Computed properties of Rh3Co2Ni (R32)

This crystal was built from RhCo (P-6m2; itself made from Co by substitution) by replacing 33.3% of the Co by Ni in an ordered pattern.

How was it computed?
We optimised the atoms and lattice with plane-wave PBEsol in VASP, keeping the symmetry. We then ran rSCAN (VASP) and LDA (GPAW) on the result. For comparison we relaxed it with the machine-learned potential SevenNet-0.

Computing times, on virtual CPUs of a shared server
Method | k-points | One run
PBEsol (VASP) | 9×9×9 | not given
LDA (GPAW) | 9×9×9 | 12 min on 8 CPUs
rSCAN (VASP) | 9×9×9 | not given
SevenNet-0 | n/a | under 1 s on 1 CPU
One run is the wall time to compute the 6-atom cell from scratch, at fixed geometry with those k-points, plus any analysis of its bands, orbitals and charges, which differs between methods.

The density of states is a broadened average over interpolated bands, and can be 20% or more from the value at the Fermi level itself. Bulk Rh3Co2Ni was computed with parallel spins. At its relaxed geometry under PBEsol, one antiparallel start ends about 50 meV per magnetic atom higher, and no other order was tried.

What does the calculation predict?
Property | Method and value
Formation energy (eV/atom) | PBEsol gives 0.072, SevenNet-0 gives 0.084
Spin moment per atom (μB) | PBEsol gives 1.02, rSCAN gives 1.20, LDA gives 0.88
Volume per atom (Å³) | PBEsol gives 12.27, SevenNet-0 gives 12.72
Bulk modulus (GPa) | SevenNet-0 gives 171
Density of states within 0.4 eV of E_F (states/eV per atom) | PBEsol gives 1.31, rSCAN gives 0.92, LDA gives 1.44

It has no band gap in PBEsol, and the states at the Fermi level are mainly Rh d and Co d.

What is known of its stability?
At 0 K, SevenNet-0 finds no imaginary vibration in a supercell of 48 atoms. In PBEsol it is unstable against its elements.

Where are the atoms?
The crystal is trigonal, R32 (No. 155, hexagonal axes), with a = 4.538 Å, c = 12.378 Å. Its sites are Ni 3a (0, 0, 0); Co 6c (0, 0, 0.3337); Rh 9e (0, 0.6665, 1/2).